Crystal record: H8TiP2F6 (P-3m1)

H8TiP2F6 was modelled from H8TiN2F6 (P-3m1) by replacing N by P.

How was it computed?
The geometry is from HSE06+D3 (VASP, 520 eV cutoff) under symmetry constraints. Values from r2SCAN+D3(BJ) (VASP) and the machine-learned potential SevenNet-l3i5+D3(BJ) follow a separate relaxation.

Computing times, on virtual CPUs of a shared AMD EPYC server
Method | k-points | One run
HSE06+D3 (VASP) | 3×3×4 | not given
r2SCAN+D3(BJ) (VASP) | 4×4×5 | not given
r2SCAN (Quantum ESPRESSO) | 4×4×5 | 4.2 min on 4 CPUs
DD-PBE0 (VASP) | 2×2×3 | not given
SevenNet-l3i5+D3(BJ) | n/a | 1.1 s on 1 CPU
One run is the wall time to compute the 17-atom cell from scratch, at fixed geometry with those k-points, plus any analysis of its bands, orbitals and charges, which differs between methods. One run of DD-PBE0 (VASP) leaves out the run for its permittivity. Semilocal runs correct the energies, forces and stresses of HSE06+D3 (VASP) for a coarse k-mesh, and a single run's time leaves them out.

A machine-learned potential finds that this structure, once disturbed, distorts and gains at least 13 meV per atom. The formation energy's elemental references include orthorhombic P. HSE06+D3 (VASP): In tests on layered crystals, this functional mostly had a layer's own lattice within 1%, but put the layers 2 to 3% too far apart. The HSE06+D3 k-mesh is coarse, which can put its gap about 0.05 eV off.

Where are the atoms?
{"space_group": "P-3m1 (No. 164)", "abc_angstrom": [6.394, 6.394, 5.258], "angles": [90, 90, 120], "sites": [["H", "2d", 0.3333, 0.6667, 0.0482], ["H", "6i", 0.2152, 0.4304, 0.4029], ["P", "2d", 0.3333, 0.6667, 0.3129], ["F", "6i", 0.2785, 0.1393, 0.2028], ["Ti", "1a", 0, 0, 0]]}

What does the calculation predict?
Property | Method and value
Band gap (eV) | HSE06+D3 gives 7.14, r2SCAN+D3(BJ) gives 5.44
Formation energy (eV/atom) | r2SCAN+D3(BJ) gives −1.517, SevenNet-l3i5+D3(BJ) gives −1.328
Volume per atom (Å³) | HSE06+D3 gives 10.95, r2SCAN+D3(BJ) gives 10.48, SevenNet-l3i5+D3(BJ) gives 10.23
Bulk modulus (GPa) | SevenNet-l3i5+D3(BJ) gives 28

In HSE06+D3 the gap is nearly direct; the valence edge is mainly F p. The hybrid DD-PBE0 in the program VASP disagrees on the band gap, giving 9.60 eV.

What is known of its stability?
At 0 K, SevenNet-l3i5+D3(BJ) finds it unstable, with imaginary vibration in a supercell of 34 atoms (down to 55i cm⁻¹).